Relaxed structures: Pb3SnO6

In Pb3SnO6, one Sn atom in 4 was replaced by As or Bi. All runs used one cell of 40 atoms, in which the atoms and the lattice relaxed.

As substituting for Sn in Pb3SnO6 (R-3), 1 in 4, relaxed in r2SCAN:
{"group": "R-3", "cell": {"a": 11.857, "c": 14.066}, "sites": [["As", "3b", 0, 0, 0.5], ["O", "18f", 0.0066, 0.7869, 0.7499], ["O", "18f", 0.0179, 0.2894, 0.7389], ["O", "18f", 0.0462, 0.9021, 0.4195], ["O", "18f", 0.0497, 0.1801, 0.9236], ["Pb", "3a", 0, 0, 0], ["Pb", "6c", 0, 0, 0.2717], ["Pb", "9e", 0, 0.5, 0], ["Pb", "18f", 0.0017, 0.5013, 0.2629], ["Sn", "9d", 0, 0.5, 0.5]]}

As substituting for Sn in Pb3SnO6 (R-3), 1 in 4, relaxed in PBEsol:
{"group": "R-3", "cell": {"a": 11.87, "c": 14.036}, "sites": [["As", "3b", 0, 0, 0.5], ["O", "18f", 0.0092, 0.7908, 0.7472], ["O", "18f", 0.0179, 0.2917, 0.7388], ["O", "18f", 0.0429, 0.8992, 0.4188], ["O", "18f", 0.0492, 0.181, 0.9244], ["Pb", "3a", 0, 0, 0], ["Pb", "6c", 0, 0, 0.2718], ["Pb", "9e", 0, 0.5, 0], ["Pb", "18f", 0.0023, 0.5024, 0.2641], ["Sn", "9d", 0, 0.5, 0.5]]}

As substituting for Sn in Pb3SnO6 (R-3), 1 in 4, relaxed in r2SCAN+rVV10:
{"group": "R-3", "cell": {"a": 11.734, "c": 14.065}, "sites": [["As", "3b", 0, 0, 0.5], ["O", "18f", 0.0101, 0.2215, 0.2325], ["O", "18f", 0.0197, 0.2895, 0.7368], ["O", "18f", 0.043, 0.1788, 0.9224], ["O", "18f", 0.0628, 0.915, 0.4204], ["Pb", "3a", 0, 0, 0], ["Pb", "6c", 0, 0, 0.2699], ["Pb", "9e", 0, 0.5, 0], ["Pb", "18f", 0.0003, 0.5041, 0.2521], ["Sn", "9d", 0, 0.5, 0.5]]}

Bi substituting for Sn in Pb3SnO6 (R-3), 1 in 4, relaxed in r2SCAN:
{"group": "R-3", "cell": {"a": 11.946, "c": 14.349}, "sites": [["Bi", "3b", 0, 0, 0.5], ["O", "18f", 0.0146, 0.2922, 0.7441], ["O", "18f", 0.0151, 0.7926, 0.7437], ["O", "18f", 0.044, 0.8868, 0.4076], ["O", "18f", 0.055, 0.1783, 0.9228], ["Pb", "3a", 0, 0, 0], ["Pb", "6c", 0, 0, 0.2612], ["Pb", "9e", 0, 0.5, 0], ["Pb", "18f", 0.0029, 0.4999, 0.7297], ["Sn", "9d", 0, 0.5, 0.5]]}

Bi substituting for Sn in Pb3SnO6 (R-3), 1 in 4, relaxed in PBEsol:
{"group": "R-3", "cell": {"a": 11.95, "c": 14.337}, "sites": [["Bi", "3b", 0, 0, 0.5], ["O", "18f", 0.0152, 0.2943, 0.7434], ["O", "18f", 0.0158, 0.7946, 0.743], ["O", "18f", 0.0414, 0.8853, 0.4064], ["O", "18f", 0.0535, 0.1791, 0.9236], ["Pb", "3a", 0, 0, 0], ["Pb", "6c", 0, 0, 0.2625], ["Pb", "9e", 0, 0.5, 0], ["Pb", "18f", 0.0029, 0.5002, 0.7291], ["Sn", "9d", 0, 0.5, 0.5]]}

Bi substituting for Sn in Pb3SnO6 (R-3), 1 in 4, relaxed in r2SCAN+rVV10:
{"group": "R-3", "cell": {"a": 11.898, "c": 14.256}, "sites": [["Bi", "3b", 0, 0, 0.5], ["O", "18f", 0.0135, 0.2924, 0.7449], ["O", "18f", 0.0148, 0.7931, 0.7438], ["O", "18f", 0.0431, 0.8852, 0.4083], ["O", "18f", 0.0544, 0.1775, 0.9221], ["Pb", "3a", 0, 0, 0], ["Pb", "6c", 0, 0, 0.2589], ["Pb", "9e", 0, 0.5, 0], ["Pb", "18f", 0.0029, 0.4999, 0.7318], ["Sn", "9d", 0, 0.5, 0.5]]}
